Relaxed structures: TiMg

Films of TiMg with (110) faces were cut to different thicknesses. Each has the bulk's composition, and bare surfaces. The in-plane lattice was held at the bulk's, and all atoms relaxed.

The (110) surface of TiMg (Pm-3m), 7.1 Å film, relaxed in PBEsol:
6
Lattice="3.3248 0 0 0 4.702 0 0 0 17.702" pbc="T T F"
Mg 1.662 0 6.283
Ti 0 2.351 6.751
Ti 0 0 8.851
Mg 1.662 2.351 8.851
Ti 0 2.351 10.951
Mg 1.662 0 11.419

The (110) surface of TiMg (Pm-3m), 9.4 Å film, relaxed in PBEsol:
8
Lattice="3.3248 0 0 0 4.702 0 0 0 20.053" pbc="T T F"
Mg 1.662 0 5.679
Ti 0 2.351 6.857
Ti 0 0 8.039
Mg 1.662 2.351 9.19
Mg 1.662 0 10.863
Ti 0 2.351 12.014
Ti 0 0 13.196
Mg 1.662 2.351 14.374

The (110) surface of TiMg (Pm-3m), 11.8 Å film, relaxed in PBEsol:
10
Lattice="3.3248 0 0 0 4.702 0 0 0 22.404" pbc="T T F"
Mg 1.662 0 6.046
Ti 0 2.351 6.848
Ti 0 0 8.558
Mg 1.662 2.351 9.026
Mg 1.662 0 11.202
Ti 0 2.351 11.202
Mg 1.662 2.351 13.378
Ti 0 0 13.846
Ti 0 2.351 15.556
Mg 1.662 0 16.358

The (110) surface of TiMg (Pm-3m), 14.1 Å film, relaxed in PBEsol:
12
Lattice="3.3248 0 0 0 4.702 0 0 0 24.755" pbc="T T F"
Mg 1.662 0 5.46
Ti 0 2.351 6.646
Ti 0 0 7.817
Mg 1.662 2.351 8.978
Mg 1.662 0 10.661
Ti 0 2.351 11.713
Ti 0 0 13.042
Mg 1.662 2.351 14.094
Mg 1.662 0 15.777
Ti 0 2.351 16.938
Ti 0 0 18.109
Mg 1.662 2.351 19.295
